CaLi2As2 (P-3m1)

CaLi2As2 was built from CaCu2As2 (P-3m1) by replacing Cu by Li.

How was it computed?
Structure relaxed by r2SCAN in our DFT code. Relaxed separately: PBEsol (our DFT code).

Computing times, on virtual CPUs of a shared AMD EPYC server
Method | k-points | One run
r2SCAN (our DFT code) | 11×11×5 | 34 s on 1 CPU
PBEsol (our DFT code) | 11×11×5 | 19 s on 1 CPU
MS2 (GPAW) | 11×11×5 | not given
HSE06 (our DFT code) | 9×9×4 | 53 s on 4 CPUs
HSE12 (our DFT code) | 9×9×4 | 51 s on 4 CPUs
One run is the wall time to compute the 5-atom cell from scratch, at fixed geometry with those k-points, plus any analysis of its bands, orbitals and charges, which differs between methods.

A machine-learned potential finds that this structure, once disturbed, distorts and gains at least 168 meV per atom. The plasma energy is the unscreened one, from the bands' slopes on the Fermi surface, which was sampled on a fine grid of its own, and not on the k-mesh. It is not the plasmon's energy, which is shifted by transitions between bands. Among metals that have been measured, Drude fits to optical data mostly come within 10% of such values for simple and noble metals. They are up to about 40% lower for transition metals and their compounds, and lower still for strongly correlated ones. The mean over directions is a root mean square, and can be far from the value in any one direction: here the values in the basal plane and along c differ by a factor of up to 4.4. The product ρλ of resistivity and mean free path follows from the Fermi surface alone, which was sampled on a fine grid of its own, and not on the k-mesh. It assumes one mean free path λ for all electrons, and gives neither ρ nor λ by itself. The smaller it is, the less resistivity a thin film's or wire's surfaces add. As a guide to real films it is rough: among metals that have been measured, fits to resistivity against thickness match it for some, and are larger for most, at times tenfold. The mean over directions is a harmonic one, and can be far from the value in any one direction: here the values in the basal plane and along c differ more than tenfold.

Where are the atoms?
The crystal is trigonal (P-3m1). Its primitive cell in extended XYZ format, in Å:
5
Lattice="3.9611 0 0 -1.9805 3.4304 0 0 0 7.7922" pbc="T T T"
Ca 0 0 0
Li 0 2.287 3.141
Li 1.981 1.143 4.651
As 0 2.287 5.812
As 1.981 1.143 1.98

What is known of its stability?
At 0 K, PBEsol finds it unstable against strain.

What does the calculation predict?
Method | Formation energy (eV/atom) | Volume per atom (Å³) | Drude plasma energy (mean over directions), in eV | Resistivity times mean free path, ρλ (mean over directions), in 10⁻¹⁶ Ω m²
r2SCAN | −0.696 | 21.18 | 4.27 | 14.7
PBEsol | −0.572 | 20.44 | 4.42 | 14.3

It has no band gap in r2SCAN, and the states at the Fermi level are mainly As p. It has none in HSE06 or HSE12 either.